Relaxed structures: In8PAs7

A uniaxial stress strained In8PAs7 along [1-100]. Positive strain is tensile. Indices refer to the conventional cell of the ordered crystal (R3). On the cubic axes of the simpler crystal in which P and As aren't told apart, [1-100] is of the type <211>. The atoms and the rest of the lattice relaxed, so that the only stress is the imposed one.

In8PAs7 (R3), -1.5% uniaxial strain along [1-100], relaxed in PBE (VASP):
16
Lattice="3.0253 5.3423 4.3727 -6.0466 0.0001 4.3698 3.0247 -5.3411 4.3717" pbc="T T T"
P -0.013 -0.009 1.867
In 0.012 0.006 4.434
As 0.142 2.676 4.947
As 2.207 -1.485 4.967
As -2.354 -1.201 4.966
In -3.643 0.936 5.849
In 1.021 -3.678 5.862
In 2.622 2.75 5.869
In -2.571 -2.669 7.238
In -0.975 3.596 7.245
In 3.557 -0.931 7.255
As 2.347 1.249 8.144
As -2.241 1.454 8.145
As -0.094 -2.69 8.161
In -0.01 -0.005 8.659
As 0.019 0.011 11.307

In8PAs7 (R3), -0.75% uniaxial strain along [1-100], relaxed in PBE (VASP):
16
Lattice="3.0477 5.3308 4.3636 -6.0931 0.0002 4.3617 3.0474 -5.3297 4.3625" pbc="T T T"
P -0.006 -0.004 1.858
In 0.007 0.003 4.425
As -2.372 -1.197 4.95
As 0.151 2.672 4.941
As 2.219 -1.48 4.95
In -3.669 0.932 5.845
In 1.035 -3.672 5.851
In 2.635 2.746 5.855
In -2.586 -2.665 7.224
In 3.58 -0.927 7.234
In -0.989 3.591 7.229
As -0.104 -2.685 8.141
As 2.364 1.245 8.133
As -2.253 1.448 8.134
In -0.005 -0.002 8.642
As 0.01 0.006 11.29

In8PAs7 (R3), +0.75% uniaxial strain along [1-100], relaxed in PBE (VASP):
16
Lattice="3.0924 5.3042 4.3457 -6.1864 -0.0002 4.347 3.0924 -5.3045 4.3461" pbc="T T T"
P 0.006 0.004 1.843
In -0.006 -0.002 4.41
As 2.241 -1.466 4.92
As -2.408 -1.191 4.921
As 0.171 2.663 4.93
In 1.058 -3.657 5.832
In -3.723 0.921 5.838
In 2.665 2.732 5.829
In -2.619 -2.655 7.201
In 3.629 -0.92 7.193
In -1.015 3.577 7.198
As -0.128 -2.678 8.104
As 2.397 1.237 8.113
As -2.277 1.435 8.112
In 0.005 0.002 8.609
As -0.009 -0.006 11.258

In8PAs7 (R3), +1.5% uniaxial strain along [1-100], relaxed in PBE (VASP):
16
Lattice="3.1152 5.2939 4.3368 -6.2327 -0.0001 4.3387 3.1151 -5.2941 4.3371" pbc="T T T"
P 0.012 0.008 1.836
In -0.011 -0.004 4.402
As 2.253 -1.46 4.905
As -2.426 -1.187 4.905
As 0.182 2.66 4.924
In 1.072 -3.65 5.821
In -3.75 0.917 5.833
In 2.681 2.727 5.817
In -2.635 -2.651 7.186
In 3.654 -0.916 7.172
In -1.029 3.572 7.182
As -0.139 -2.675 8.083
As 2.414 1.234 8.103
As -2.29 1.43 8.101
In 0.009 0.004 8.592
As -0.017 -0.01 11.241

In8PAs7 (R3), +1.5% uniaxial strain along [1-100], other dimensions held, relaxed in PBE (VASP):
16
Lattice="3.1159 5.3172 4.3545 -6.2319 0 4.3545 3.1159 -5.3172 4.3545" pbc="T T T"
P 0.009 0.006 1.847
In -0.007 -0.002 4.416
As 2.255 -1.47 4.928
As -2.426 -1.19 4.927
As 0.181 2.671 4.943
In 1.072 -3.663 5.843
In 2.681 2.739 5.841
In -3.748 0.919 5.852
In -2.634 -2.662 7.214
In 3.656 -0.919 7.204
In -1.026 3.585 7.211
As -0.137 -2.685 8.116
As 2.418 1.236 8.131
As -2.289 1.441 8.129
In 0.008 0.002 8.628
As -0.011 -0.008 11.279
